Relaxed structures: Ge3Si5

In Ge3Si5, one Si atom in 20 (next to 2 Ge and 2 Si) was replaced by Al, P or Sn. All runs used one cell of 32 atoms, in which the atoms and the lattice relaxed.

Ge3Si5 (P-4m2), relaxed in r2SCAN+SOC:
{"group": "P-4m2", "cell": {"a": 3.906, "c": 11.019}, "sites": [["Ge", "1b", 0.5, 0.5, 0], ["Ge", "2e", 0, 0, 0.2519], ["Si", "1c", 0.5, 0.5, 0.5], ["Si", "2g", 0, 0.5, 0.126], ["Si", "2g", 0, 0.5, 0.6216]]}

Ge3Si5 (P-4m2), relaxed in HSE06:
{"group": "P-4m2", "cell": {"a": 3.905, "c": 11.044}, "sites": [["Ge", "1b", 0.5, 0.5, 0], ["Ge", "2e", 0, 0, 0.2521], ["Si", "1c", 0.5, 0.5, 0.5], ["Si", "2g", 0, 0.5, 0.1261], ["Si", "2g", 0, 0.5, 0.6213]]}

Al substituting for Si (next to 2 Ge and 2 Si) in Ge3Si5 (P-4m2), 1 in 20, relaxed in r2SCAN:
32
Lattice="0 7.7914 0 -7.8213 0 0 3.9107 3.8957 11.1212" pbc="T T T"
Ge -7.795 7.791 0.039
Ge -3.937 7.791 0.039
Si -1.955 3.896 1.344
Si -5.866 3.896 1.405
Si -1.955 7.791 1.402
Si -5.866 7.791 1.455
Ge -5.866 1.96 2.827
Ge -1.955 1.978 2.767
Ge -5.866 5.831 2.827
Ge -1.955 5.814 2.767
Si -3.886 1.956 4.199
Si -0.025 1.956 4.199
Si -3.886 5.836 4.199
Si -0.025 5.836 4.199
Si -3.862 7.791 5.513
Si -0.048 7.791 5.513
Si -3.908 3.896 5.568
Si -0.003 3.896 5.568
Si -1.955 3.896 6.912
Si 1.955 3.896 6.924
Si -1.955 7.791 6.895
Al 1.955 7.791 6.892
Ge -1.955 5.844 8.31
Ge -1.955 9.739 8.31
Ge 1.955 5.818 8.377
Ge 1.955 9.765 8.377
Si -3.9 5.82 9.727
Si -0.01 5.82 9.727
Si -3.9 9.763 9.727
Si -0.01 9.763 9.727
Ge -3.895 7.791 11.103
Ge -0.016 7.791 11.103

Al substituting for Si (next to 2 Ge and 2 Si) in Ge3Si5 (P-4m2), 1 in 20, relaxed in PBEsol:
32
Lattice="0 7.7806 0 -7.8134 0 0 3.9067 3.8903 11.1045" pbc="T T T"
Ge -7.785 7.781 0.042
Ge -3.935 7.781 0.042
Si -1.953 3.89 1.335
Si -5.86 3.89 1.405
Si -1.953 7.781 1.401
Si -5.86 7.781 1.46
Ge -5.86 1.959 2.829
Ge -1.953 1.978 2.761
Ge -5.86 5.821 2.829
Ge -1.953 5.802 2.761
Si -3.879 1.954 4.195
Si -0.027 1.954 4.195
Si -3.879 5.826 4.195
Si -0.027 5.826 4.195
Si -3.857 7.781 5.505
Si -0.05 7.781 5.505
Si -3.905 3.89 5.561
Si -0.002 3.89 5.561
Si -1.953 3.89 6.898
Si 1.953 3.89 6.912
Si -1.953 7.781 6.882
Al 1.953 7.781 6.877
Ge -1.953 5.835 8.295
Ge -1.953 9.726 8.295
Ge 1.953 5.811 8.362
Ge 1.953 9.75 8.362
Si -3.895 5.81 9.711
Si -0.012 5.81 9.711
Si -3.895 9.751 9.711
Si -0.012 9.751 9.711
Ge -3.888 7.781 11.083
Ge -0.019 7.781 11.083

P substituting for Si (next to 2 Ge and 2 Si) in Ge3Si5 (P-4m2), 1 in 20, relaxed in r2SCAN:
32
Lattice="0 7.8032 0 -7.8675 0 0 3.9338 3.9016 10.8907" pbc="T T T"
Ge -3.926 3.902 0.024
Ge -0.008 3.902 0.024
Si -5.901 7.803 1.328
Si -5.901 3.902 1.38
Si -1.967 3.902 1.408
Si -1.967 7.803 1.365
Ge -5.901 1.937 2.742
Ge -5.901 5.866 2.742
Ge -1.967 1.926 2.776
Ge -1.967 5.877 2.776
Si -3.948 1.938 4.136
Si 0.014 1.938 4.136
Si -3.948 5.865 4.136
Si 0.014 5.865 4.136
Si -3.927 3.902 5.44
Si -0.006 3.902 5.44
Si -3.924 7.803 5.486
Si -0.01 7.803 5.486
Si 1.967 3.902 6.72
P 1.967 7.803 6.736
Si -1.967 3.902 6.761
Si -1.967 7.803 6.775
Ge 1.967 5.845 8.139
Ge -1.967 5.856 8.144
Ge -1.967 9.751 8.144
Ge 1.967 9.761 8.139
Si -3.93 5.876 9.503
Si -0.004 5.876 9.503
Si -3.93 9.73 9.503
Si -0.004 9.73 9.503
Ge 0.023 3.902 10.861
Ge 3.911 3.902 10.861

P substituting for Si (next to 2 Ge and 2 Si) in Ge3Si5 (P-4m2), 1 in 20, relaxed in PBEsol:
32
Lattice="0 7.7958 0 -7.8525 0 0 3.9262 3.8979 10.8782" pbc="T T T"
Ge -3.916 3.898 0.028
Ge -0.01 3.898 0.028
Si -5.889 7.796 1.321
Si -5.889 3.898 1.378
Si -1.963 3.898 1.417
Si -1.963 7.796 1.365
Ge -5.889 1.934 2.734
Ge -5.889 5.862 2.734
Ge -1.963 1.921 2.778
Ge -1.963 5.875 2.778
Si -3.944 1.937 4.132
Si 0.018 1.937 4.132
Si -3.944 5.859 4.132
Si 0.018 5.859 4.132
Si -3.92 3.898 5.431
Si -0.007 3.898 5.431
Si -3.924 7.796 5.475
Si -0.002 7.796 5.475
Si -1.963 3.898 6.749
Si 1.963 3.898 6.708
P 1.963 7.796 6.733
Si -1.963 7.796 6.767
Ge -1.963 5.849 8.134
Ge 1.963 5.838 8.129
Ge -1.963 9.743 8.134
Ge 1.963 9.753 8.129
Si -3.922 5.873 9.493
Si -0.004 5.873 9.493
Si -3.922 9.719 9.493
Si -0.004 9.719 9.493
Ge 0.025 3.898 10.847
Ge 3.901 3.898 10.847

P substituting for Si (next to 2 Ge and 2 Si) in Ge3Si5 (P-4m2), 1 in 20, relaxed in HSE06:
32
Lattice="0 7.8233 0 -7.8316 0 0 3.9158 3.9117 10.9319" pbc="T T T"
Ge -3.905 3.912 0.018
Ge -0.01 3.912 0.018
Si -5.874 7.823 1.344
Si -5.874 3.912 1.382
Si -1.958 3.912 1.422
Si -1.958 7.823 1.379
Ge -5.874 1.946 2.747
Ge -5.874 5.877 2.747
Ge -1.958 1.93 2.789
Ge -1.958 5.893 2.789
Si -3.934 1.947 4.155
Si 0.018 1.947 4.155
Si -3.934 5.876 4.155
Si 0.018 5.876 4.155
Si -3.91 3.912 5.457
Si -0.005 3.912 5.457
Si -3.915 7.823 5.49
Si 0 7.823 5.49
Si 1.958 3.912 6.747
Si -1.958 3.912 6.787
Si -1.958 7.823 6.804
P 1.958 7.823 6.779
Ge 1.958 5.849 8.162
Ge -1.958 5.868 8.171
Ge -1.958 9.778 8.171
Ge 1.958 9.797 8.162
Si -3.913 5.888 9.542
Si -0.003 5.888 9.542
Si -3.913 9.759 9.542
Si -0.003 9.759 9.542
Ge 0.021 3.912 10.905
Ge 3.895 3.912 10.905

Sn substituting for Si (next to 2 Ge and 2 Si) in Ge3Si5 (P-4m2), 1 in 20, relaxed in r2SCAN:
32
Lattice="0 7.8589 0 -7.8632 0 0 3.9316 3.9294 11.0858" pbc="T T T"
Ge -7.829 7.859 0.048
Ge -3.966 7.859 0.048
Si -1.966 3.929 1.333
Si -5.897 3.929 1.398
Si -1.966 7.859 1.396
Si -5.897 7.859 1.459
Ge -1.966 1.999 2.743
Ge -1.966 5.86 2.743
Ge -5.897 1.978 2.813
Ge -5.897 5.881 2.813
Si -3.903 1.991 4.167
Si -0.028 1.991 4.167
Si -3.903 5.867 4.167
Si -0.028 5.867 4.167
Si -3.813 7.859 5.439
Si -0.119 7.859 5.439
Si -3.925 3.929 5.552
Si -0.006 3.929 5.552
Si -1.966 3.929 6.889
Si 1.966 3.929 6.902
Si -1.966 7.859 6.881
Sn 1.966 7.859 6.891
Ge -1.966 5.888 8.283
Ge -1.966 9.829 8.283
Ge 1.966 5.778 8.4
Ge 1.966 9.939 8.4
Si -3.903 5.867 9.716
Si -0.028 5.867 9.716
Si -3.903 9.85 9.716
Si -0.028 9.85 9.716
Ge -3.917 7.859 11.066
Ge -0.014 7.859 11.066

Sn substituting for Si (next to 2 Ge and 2 Si) in Ge3Si5 (P-4m2), 1 in 20, relaxed in PBEsol:
32
Lattice="0 7.8508 0 -7.8558 0 0 3.9279 3.9254 11.063" pbc="T T T"
Ge -7.82 7.851 0.051
Ge -3.963 7.851 0.051
Si -1.964 3.925 1.325
Si -5.892 3.925 1.397
Si -1.964 7.851 1.394
Si -5.892 7.851 1.462
Ge -1.964 1.999 2.737
Ge -1.964 5.852 2.737
Ge -5.892 1.977 2.812
Ge -5.892 5.874 2.812
Si -3.898 1.991 4.16
Si -0.029 1.991 4.16
Si -3.898 5.86 4.16
Si -0.029 5.86 4.16
Si -3.807 7.851 5.425
Si -0.121 7.851 5.425
Si -3.922 3.925 5.541
Si -0.006 3.925 5.541
Si -1.964 3.925 6.872
Si 1.964 3.925 6.884
Si -1.964 7.851 6.866
Sn 1.964 7.851 6.874
Ge -1.964 5.882 8.263
Ge -1.964 9.82 8.263
Ge 1.964 5.771 8.384
Ge 1.964 9.931 8.384
Si -3.898 5.86 9.696
Si -0.03 5.86 9.696
Si -3.898 9.841 9.696
Si -0.03 9.841 9.696
Ge -3.911 7.851 11.041
Ge -0.017 7.851 11.041

Sn substituting for Si (next to 2 Ge and 2 Si) in Ge3Si5 (P-4m2), 1 in 20, relaxed in r2SCAN+SOC:
32
Lattice="0 7.8584 0 -7.8627 0 0 3.9313 3.9292 11.0853" pbc="T T T"
Ge -7.829 7.858 0.048
Ge -3.965 7.858 0.048
Si -1.966 3.929 1.333
Si -5.897 3.929 1.398
Si -1.966 7.858 1.396
Si -5.897 7.858 1.458
Ge -1.966 1.998 2.743
Ge -1.966 5.86 2.743
Ge -5.897 1.977 2.813
Ge -5.897 5.881 2.813
Si -3.903 1.991 4.167
Si -0.028 1.991 4.167
Si -3.903 5.867 4.167
Si -0.028 5.867 4.167
Si -3.813 7.858 5.439
Si -0.119 7.858 5.439
Si -3.925 3.929 5.551
Si -0.006 3.929 5.551
Si -1.966 3.929 6.889
Si 1.966 3.929 6.902
Si -1.966 7.858 6.881
Sn 1.966 7.858 6.89
Ge -1.966 5.888 8.283
Ge -1.966 9.829 8.283
Ge 1.966 5.778 8.4
Ge 1.966 9.938 8.4
Si -3.903 5.867 9.716
Si -0.028 5.867 9.716
Si -3.903 9.85 9.716
Si -0.028 9.85 9.716
Ge -3.917 7.858 11.066
Ge -0.014 7.858 11.066

Sn substituting for Si (next to 2 Ge and 2 Si) in Ge3Si5 (P-4m2), 1 in 20, relaxed in HSE06:
32
Lattice="0 7.8565 0 -7.8604 0 0 3.9302 3.9283 11.1101" pbc="T T T"
Ge -7.826 7.857 0.048
Ge -3.964 7.857 0.048
Si -1.965 3.928 1.337
Si -5.895 3.928 1.402
Si -1.965 7.857 1.4
Si -5.895 7.857 1.464
Ge -5.895 1.977 2.822
Ge -1.965 1.998 2.751
Ge -5.895 5.879 2.822
Ge -1.965 5.858 2.751
Si -3.901 1.991 4.179
Si -0.029 1.991 4.179
Si -3.901 5.866 4.179
Si -0.029 5.866 4.179
Si -3.812 7.857 5.452
Si -0.118 7.857 5.452
Si -3.923 3.928 5.563
Si -0.007 3.928 5.563
Si -1.965 3.928 6.902
Si 1.965 3.928 6.913
Si -1.965 7.857 6.894
Sn 1.965 7.857 6.904
Ge -1.965 5.886 8.299
Ge -1.965 9.827 8.299
Ge 1.965 5.777 8.415
Ge 1.965 9.936 8.415
Si -3.902 5.865 9.737
Si -0.029 5.865 9.737
Si -3.902 9.848 9.737
Si -0.029 9.848 9.737
Ge -3.916 7.857 11.09
Ge -0.015 7.857 11.09
